Relaxed structures: Ga2AlAs2Sb

One point defect at a time was put into Ga2AlAs2Sb: Al vacancy; Ga vacancy (next to 4 As). The perfect cell has 30 atoms. Its lattice was held, and the atoms relaxed.

A neutral Al vacancy in Ga2AlAs2Sb (Imm2), 30-atom cell, relaxed in r2SCAN (VASP):
29
Lattice="-8.2561 0 -4.1315 -4.128 0 8.263 6.1921 8.7405 -2.0658" pbc="T T T"
Sb -2.051 7.346 -4.634
Ga -4.1 5.711 -4.163
Ga -6.161 2.902 -2.174
As -0.011 4.295 -2.077
As -4.128 4.365 -2.066
Ga -2.095 2.902 -1.957
Al -8.257 0.187 -0.233
As -6.201 1.55 -0.054
Sb -2.057 7.3 -0.15
As -1.977 1.407 0.006
Ga -4.156 5.711 0.031
Ga 0 5.667 0
Al -4.115 0.204 0.051
Sb 2.057 7.3 0.15
Sb -6.205 7.346 0.502
Ga -2.053 2.85 1.994
As -4.1 4.262 2.04
Ga -6.192 2.9 2.066
As -8.285 4.262 2.092
As 0.011 4.295 2.077
Al -8.269 0.204 4.08
As -10.407 1.407 4.126
As -2.064 1.533 4.132
Ga -4.147 5.667 4.082
Sb -2.064 7.279 4.132
As -6.183 1.55 4.185
Ga 0.019 5.667 4.181
Al -4.127 0.187 4.364
Ga -2.075 2.85 6.269

A neutral Al vacancy in Ga2AlAs2Sb (Imm2), 30-atom cell, relaxed in PBEsol (VASP):
29
Lattice="-8.2485 0 -4.1258 -4.1242 0 8.2516 6.1863 8.7222 -2.0629" pbc="T T T"
Sb -2.043 7.366 -4.642
Ga -4.073 5.707 -4.148
Ga -6.159 2.883 -2.184
As -4.124 4.344 -2.063
As -0.013 4.285 -2.077
Ga -2.089 2.883 -1.942
Al -8.245 0.185 -0.231
Sb -2.061 7.278 -0.15
As -6.184 1.553 -0.053
As -1.905 1.361 0.009
Ga -4.176 5.707 0.022
Ga 0 5.651 0
Al -4.089 0.207 0.056
Sb 2.061 7.278 0.15
Sb -6.205 7.366 0.516
Ga -2.05 2.84 1.981
As -4.095 4.259 2.032
Ga -6.186 2.901 2.063
As -8.278 4.259 2.093
As 0.013 4.285 2.077
Al -8.284 0.207 4.07
As -10.468 1.361 4.117
As -2.062 1.54 4.126
Ga -4.155 5.664 4.078
Sb -2.062 7.265 4.126
As -6.189 1.553 4.179
Ga 0.031 5.664 4.174
Al -4.128 0.185 4.357
Ga -2.075 2.84 6.271

A neutral Al vacancy in Ga2AlAs2Sb (Imm2), 30-atom cell, relaxed in LDA (CP2K):
29
Lattice="-8.1818 0 -4.0922 -4.0909 0 8.1844 6.1364 8.6449 -2.0461" pbc="T T T"
Sb -2.027 7.298 -4.588
Ga -4.045 5.663 -4.116
Ga -6.11 2.859 -2.162
As -0.012 4.25 -2.058
As -4.091 4.309 -2.046
Ga -2.072 2.859 -1.931
Al -8.178 0.176 -0.223
As -6.133 1.533 -0.052
Sb -2.044 7.219 -0.142
As -1.888 1.344 0.007
Ga 0 5.611 0
Ga -4.137 5.663 0.024
Al -4.053 0.2 0.052
Sb 2.044 7.219 0.142
Sb -6.155 7.298 0.495
Ga -2.032 2.813 1.967
Ga -6.136 2.874 2.046
As -4.061 4.223 2.017
As -8.212 4.223 2.075
As 0.012 4.25 2.058
Al -8.219 0.2 4.041
Ga -4.118 5.619 4.046
As -10.385 1.344 4.085
As -6.14 1.533 4.144
As -2.045 1.519 4.092
Ga 0.027 5.619 4.139
Sb -2.045 7.205 4.092
Al -4.095 0.176 4.316
Ga -2.059 2.813 6.218

A neutral Ga vacancy (next to 4 As) in Ga2AlAs2Sb (Imm2), 30-atom cell, spin-polarized, relaxed in r2SCAN (VASP):
29
Lattice="-8.2561 0 -4.1315 -4.128 0 8.263 6.1921 8.7405 -2.0658" pbc="T T T"
Ga -4.13 5.609 -4.069
Sb -2.07 7.26 -4.141
Ga -6.173 2.962 -2.077
As -4.042 4.183 -2.063
As -0.086 4.183 -2.068
As -2.056 1.64 -0.07
Ga 0.002 5.609 -0.063
Al -8.256 0.162 0
Al -4.065 0.23 -0.001
Al -0.047 0.223 -0.001
As -6.19 1.526 -0.024
Ga -4.127 5.61 -0.05
Sb -2.058 7.26 0.01
Sb 2.064 7.279 0
Ga -2.073 2.865 2.049
Ga -6.183 2.865 2.083
As -8.237 4.303 2.068
As -4.128 4.296 2.066
As -0.019 4.303 2.063
Al -8.209 0.223 4.132
Al -4.191 0.23 4.133
As -10.32 1.53 4.132
Ga 0 5.671 4.132
Sb -2.07 7.289 4.138
Sb 2.07 7.289 4.125
As -2.066 1.526 4.156
As -6.2 1.64 4.202
Ga -4.13 5.61 4.181
Ga -2.083 2.962 6.208

A neutral Ga vacancy (next to 4 As) in Ga2AlAs2Sb (Imm2), 30-atom cell, spin-polarized, relaxed in PBEsol (VASP) (doubtful):
29
Lattice="-8.2485 0 -4.1258 -4.1242 0 8.2516 6.1863 8.7222 -2.0629" pbc="T T T"
Sb -2.074 7.235 -4.15
Ga -4.133 5.579 -4.041
Ga -6.146 2.963 -2.066
As -3.964 4.117 -2.056
As -0.16 4.117 -2.069
As -2.049 1.714 -0.168
Ga -4.12 5.581 -0.062
Ga 0.009 5.579 -0.085
Al -8.248 0.15 0
Al -4.032 0.249 0.003
Al -0.066 0.24 -0.005
As -6.179 1.522 -0.012
Sb -2.05 7.235 0.024
Sb 2.062 7.26 0
Ga -2.064 2.848 2.02
Ga -6.185 2.848 2.106
As -8.239 4.295 2.069
As -4.124 4.283 2.063
As -0.009 4.295 2.056
Al -8.183 0.24 4.131
Al -4.216 0.249 4.123
As -10.311 1.529 4.126
As -2.069 1.522 4.138
Ga 0 5.663 4.126
Sb -2.078 7.272 4.139
Sb 2.078 7.272 4.112
Ga -4.128 5.581 4.188
As -6.2 1.714 4.294
Ga -2.102 2.963 6.192

A neutral Ga vacancy (next to 4 As) in Ga2AlAs2Sb (Imm2), 30-atom cell, spin-polarized, relaxed in LDA (CP2K) (doubtful):
29
Lattice="-8.1818 0 -4.0922 -4.0909 0 8.1844 6.1364 8.6449 -2.0461" pbc="T T T"
Sb -2.059 7.182 -4.116
Ga -4.096 5.541 -4.011
As -0.17 4.079 -2.052
Ga -6.094 2.934 -2.048
As -3.921 4.079 -2.04
As -2.033 1.693 -0.17
Ga -4.081 5.543 -0.06
Ga 0.005 5.541 -0.081
Al -8.182 0.14 0
Al -4.002 0.233 0.001
Al -0.063 0.227 -0.011
As -6.129 1.502 -0.01
Sb -2.032 7.182 0.024
Sb 2.045 7.2 0
Ga -2.047 2.824 2.004
As -4.091 4.247 2.046
As -0.006 4.258 2.04
Ga -6.135 2.824 2.088
As -8.175 4.258 2.052
Al -8.119 0.227 4.103
Al -4.179 0.233 4.091
As -10.227 1.512 4.092
As -2.053 1.502 4.103
Ga 0 5.623 4.092
Sb -2.062 7.209 4.106
Sb 2.062 7.209 4.078
Ga -4.101 5.543 4.152
As -6.148 1.693 4.262
Ga -2.088 2.934 6.14
